Relaxed structures: AgInS2

In AgInS2, one In atom in 8 was replaced by Co or Mo. All runs used one cell of 32 atoms, in which the atoms and the lattice relaxed.

Co substituting for In in AgInS2 (I-42d), 1 in 8, spin-polarized, relaxed in r2SCAN (VASP):
{"group": "I-4", "cell": {"a": 8.285, "c": 22.344}, "sites": [["Ag", "4e", 0, 0, 0.256], ["Ag", "4f", 0, 0.5, 0.0036], ["Ag", "8g", 0.2367, 0.249, 0.6282], ["Co", "2d", 0, 0.5, 0.75], ["In", "2a", 0, 0, 0], ["In", "2b", 0, 0, 0.5], ["In", "2c", 0, 0.5, 0.25], ["In", "8g", 0.2431, 0.2526, 0.8721], ["S", "8g", 0.0017, 0.2474, 0.9378], ["S", "8g", 0.0019, 0.7478, 0.1884], ["S", "8g", 0.0081, 0.2416, 0.4346], ["S", "8g", 0.0088, 0.7246, 0.6937]]}

Co substituting for In in AgInS2 (I-42d), 1 in 8, spin-polarized, relaxed in PBEsol (VASP) (doubtful):
{"group": "I-4", "cell": {"a": 8.096, "c": 22.549}, "sites": [["Ag", "4e", 0, 0, 0.2566], ["Ag", "4f", 0, 0.5, 0.0037], ["Ag", "8g", 0.2394, 0.2478, 0.6286], ["Co", "2d", 0, 0.5, 0.75], ["In", "2a", 0, 0, 0], ["In", "2b", 0, 0, 0.5], ["In", "2c", 0, 0.5, 0.25], ["In", "8g", 0.2418, 0.2576, 0.8717], ["S", "8g", 0.0008, 0.7522, 0.1883], ["S", "8g", 0.0009, 0.7235, 0.6953], ["S", "8g", 0.0027, 0.7484, 0.9378], ["S", "8g", 0.0048, 0.2447, 0.4342]]}

Mo substituting for In in AgInS2 (I-42d), 1 in 8, spin-polarized, relaxed in r2SCAN (VASP):
{"group": "I-4", "cell": {"a": 8.289, "c": 22.651}, "sites": [["Ag", "4e", 0, 0, 0.252], ["Ag", "4f", 0, 0.5, 0.0015], ["Ag", "8g", 0.2403, 0.2546, 0.6272], ["In", "2a", 0, 0, 0], ["In", "2b", 0, 0, 0.5], ["In", "2c", 0, 0.5, 0.25], ["In", "8g", 0.2488, 0.2509, 0.3743], ["Mo", "2d", 0, 0.5, 0.75], ["S", "8g", 0.0003, 0.2427, 0.4359], ["S", "8g", 0.0021, 0.7457, 0.1878], ["S", "8g", 0.0067, 0.2458, 0.9377], ["S", "8g", 0.009, 0.7306, 0.6922]]}

Mo substituting for In in AgInS2 (I-42d), 1 in 8, spin-polarized, relaxed in PBEsol (VASP):
{"group": "I-4", "cell": {"a": 8.16, "c": 22.66}, "sites": [["Ag", "4e", 0, 0, 0.2521], ["Ag", "4f", 0, 0.5, 0.0019], ["Ag", "8g", 0.2411, 0.2562, 0.6274], ["In", "2a", 0, 0, 0], ["In", "2b", 0, 0, 0.5], ["In", "2c", 0, 0.5, 0.25], ["In", "8g", 0.2476, 0.2498, 0.3744], ["Mo", "2d", 0, 0.5, 0.75], ["S", "8g", 0.0005, 0.2507, 0.188], ["S", "8g", 0.0039, 0.2498, 0.9379], ["S", "8g", 0.0046, 0.7319, 0.693], ["S", "8g", 0.0051, 0.7542, 0.4358]]}
